Relaxed structures: BaCdSbF

The amount of Te in BaCdSbF was varied, by putting it in place of one Sb atom in cells of 32 and 16 atoms. In each cell the atoms and the lattice relaxed.

BaCdSbF (P4/nmm), relaxed in PBE (Quantum ESPRESSO):
{"group": "P4/nmm", "origin": 2, "cell": {"a": 4.642, "c": 9.928}, "sites": [["Ba", "2c", 0.25, 0.25, 0.6416], ["Cd", "2a", 0.25, 0.75, 0], ["F", "2b", 0.25, 0.75, 0.5], ["Sb", "2c", 0.25, 0.25, 0.1858]]}

BaCdSbF (P4/nmm), relaxed in PBE+D3(BJ) (GPAW):
{"group": "P4/nmm", "origin": 2, "cell": {"a": 4.585, "c": 9.714}, "sites": [["Ba", "2c", 0.25, 0.25, 0.6443], ["Cd", "2a", 0.25, 0.75, 0], ["F", "2b", 0.25, 0.75, 0.5], ["Sb", "2c", 0.25, 0.25, 0.1874]]}

Te substituting for Sb in BaCdSbF (P4/nmm), 12.5% Te, relaxed in PBE (Quantum ESPRESSO):
{"group": "I4mm", "cell": {"a": 9.442, "c": 19.3}, "sites": [["Ba", "2a", 0, 0, 0.0719], ["Ba", "2a", 0, 0, 0.5723], ["Ba", "4b", 0, 0.5, 0.0691], ["Ba", "8c", 0.2493, 0.2493, 0.9297], ["Cd", "8d", 0, 0.2461, 0.7524], ["Cd", "8d", 0, 0.2645, 0.2454], ["F", "8d", 0, 0.2477, 0.4995], ["F", "8d", 0, 0.2497, 0.0008], ["Sb", "2a", 0, 0, 0.8465], ["Sb", "4b", 0, 0.5, 0.3449], ["Sb", "8c", 0.2488, 0.2488, 0.6578], ["Te", "2a", 0, 0, 0.3384]]}

Te substituting for Sb in BaCdSbF (P4/nmm), 12.5% Te, relaxed in r2SCAN (VASP):
{"group": "I4mm", "cell": {"a": 9.391, "c": 19.009}, "sites": [["Ba", "2a", 0, 0, 0.0706], ["Ba", "2a", 0, 0, 0.5714], ["Ba", "4b", 0, 0.5, 0.0679], ["Ba", "8c", 0.2493, 0.2493, 0.931], ["Cd", "8d", 0, 0.2462, 0.7523], ["Cd", "8d", 0, 0.2645, 0.2455], ["F", "8d", 0, 0.2473, 0.4994], ["F", "8d", 0, 0.2497, 0.0007], ["Sb", "2a", 0, 0, 0.8464], ["Sb", "4b", 0, 0.5, 0.3451], ["Sb", "8c", 0.249, 0.249, 0.6577], ["Te", "2a", 0, 0, 0.3391]]}

Te substituting for Sb in BaCdSbF (P4/nmm), 25% Te, relaxed in PBE (Quantum ESPRESSO):
{"group": "I4mm", "cell": {"a": 6.769, "c": 18.927}, "sites": [["Ba", "2a", 0, 0, 0.0701], ["Ba", "2a", 0, 0, 0.5696], ["Ba", "4b", 0, 0.5, 0.4304], ["Cd", "8c", 0.2414, 0.2414, 0.7485], ["F", "8c", 0.2485, 0.2485, 0.5001], ["Sb", "2a", 0, 0, 0.846], ["Sb", "4b", 0, 0.5, 0.1583], ["Te", "2a", 0, 0, 0.3426]]}

Te substituting for Sb in BaCdSbF (P4/nmm), 25% Te, relaxed in PBE+D3(BJ) (GPAW):
{"group": "I4mm", "cell": {"a": 6.701, "c": 18.365}, "sites": [["Ba", "2a", 0, 0, 0.0715], ["Ba", "2a", 0, 0, 0.5711], ["Ba", "4b", 0, 0.5, 0.4288], ["Cd", "8c", 0.2413, 0.2413, 0.7487], ["F", "8c", 0.2482, 0.2482, 0.4999], ["Sb", "2a", 0, 0, 0.8476], ["Sb", "4b", 0, 0.5, 0.1574], ["Te", "2a", 0, 0, 0.3427]]}

Te substituting for Sb in BaCdSbF (P4/nmm), 25% Te, relaxed in r2SCAN (VASP):
{"group": "I4mm", "cell": {"a": 6.757, "c": 18.437}, "sites": [["Ba", "2a", 0, 0, 0.0688], ["Ba", "2a", 0, 0, 0.5685], ["Ba", "4b", 0, 0.5, 0.4316], ["Cd", "8c", 0.2406, 0.2406, 0.7481], ["F", "8c", 0.2481, 0.2481, 0.5], ["Sb", "2a", 0, 0, 0.8469], ["Sb", "4b", 0, 0.5, 0.1585], ["Te", "2a", 0, 0, 0.343]]}
